Relaxed structures: CsBr

In CsBr, every Cs atom was replaced by K or Rb. Each began in the structure of CsBr, and the atoms and the lattice relaxed within its symmetry.

CsBr (Pm-3m), relaxed in rSCAN (GPAW):
{"group": "Pm-3m", "cell": {"a": 4.319}, "sites": [["Br", "1b", 0.5, 0.5, 0.5], ["Cs", "1a", 0, 0, 0]]}

KBr (Pm-3m), relaxed in PBE (Quantum ESPRESSO):
{"group": "Pm-3m", "cell": {"a": 4.024}, "sites": [["Br", "1b", 0.5, 0.5, 0.5], ["K", "1a", 0, 0, 0]]}

KBr (Pm-3m), relaxed in rSCAN (GPAW):
{"group": "Pm-3m", "cell": {"a": 3.956}, "sites": [["Br", "1b", 0.5, 0.5, 0.5], ["K", "1a", 0, 0, 0]]}

RbBr (Pm-3m), relaxed in rSCAN (GPAW):
{"group": "Pm-3m", "cell": {"a": 4.119}, "sites": [["Br", "1b", 0.5, 0.5, 0.5], ["Rb", "1a", 0, 0, 0]]}

RbBr (Pm-3m), held on the lattice of CsBr, relaxed in r2SCAN (VASP):
{"group": "Pm-3m", "cell": {"a": 4.325}, "sites": [["Br", "1b", 0.5, 0.5, 0.5], ["Rb", "1a", 0, 0, 0]]}

RbBr (Pm-3m), held on the lattice of CsBr, relaxed in PBE (Quantum ESPRESSO):
{"group": "Pm-3m", "cell": {"a": 4.385}, "sites": [["Br", "1b", 0.5, 0.5, 0.5], ["Rb", "1a", 0, 0, 0]]}

RbBr (Pm-3m), held on the lattice of CsBr, relaxed in rSCAN (GPAW):
{"group": "Pm-3m", "cell": {"a": 4.319}, "sites": [["Br", "1b", 0.5, 0.5, 0.5], ["Rb", "1a", 0, 0, 0]]}
